Relaxed structures: PbTiO3

A uniaxial stress strained PbTiO3 along [001]. Positive strain is tensile. The atoms and the rest of the lattice relaxed, so that the only stress is the imposed one.

PbTiO3 (P4mm), -0.75% uniaxial strain along [001], relaxed in PBE (VASP):
{"group": "P4mm", "cell": {"a": 3.847, "c": 4.725}, "sites": [["O", "1a", 0, 0, 0.5003], ["O", "2c", 0, 0.5, 0.0213], ["Pb", "1b", 0.5, 0.5, 0.6867], ["Ti", "1a", 0, 0, 0.1305]]}

PbTiO3 (P4mm), -1.5% uniaxial strain along [001], relaxed in PBE (VASP):
{"group": "P4mm", "cell": {"a": 3.853, "c": 4.689}, "sites": [["O", "1a", 0, 0, 0.5024], ["O", "2c", 0, 0.5, 0.0217], ["Pb", "1b", 0.5, 0.5, 0.6848], ["Ti", "1a", 0, 0, 0.1296]]}

PbTiO3 (P4mm), -2.25% uniaxial strain along [001], relaxed in PBE (VASP):
{"group": "P4mm", "cell": {"a": 3.858, "c": 4.653}, "sites": [["O", "1a", 0, 0, 0.5044], ["O", "2c", 0, 0.5, 0.0221], ["Pb", "1b", 0.5, 0.5, 0.6828], ["Ti", "1a", 0, 0, 0.1286]]}

PbTiO3 (P4mm), -2.25% uniaxial strain along [001], other dimensions held, relaxed in PBE (VASP):
{"group": "P4mm", "cell": {"a": 3.842, "c": 4.653}, "sites": [["O", "1a", 0, 0, 0.5057], ["O", "2c", 0, 0.5, 0.0221], ["Pb", "1b", 0.5, 0.5, 0.6807], ["Ti", "1a", 0, 0, 0.1293]]}
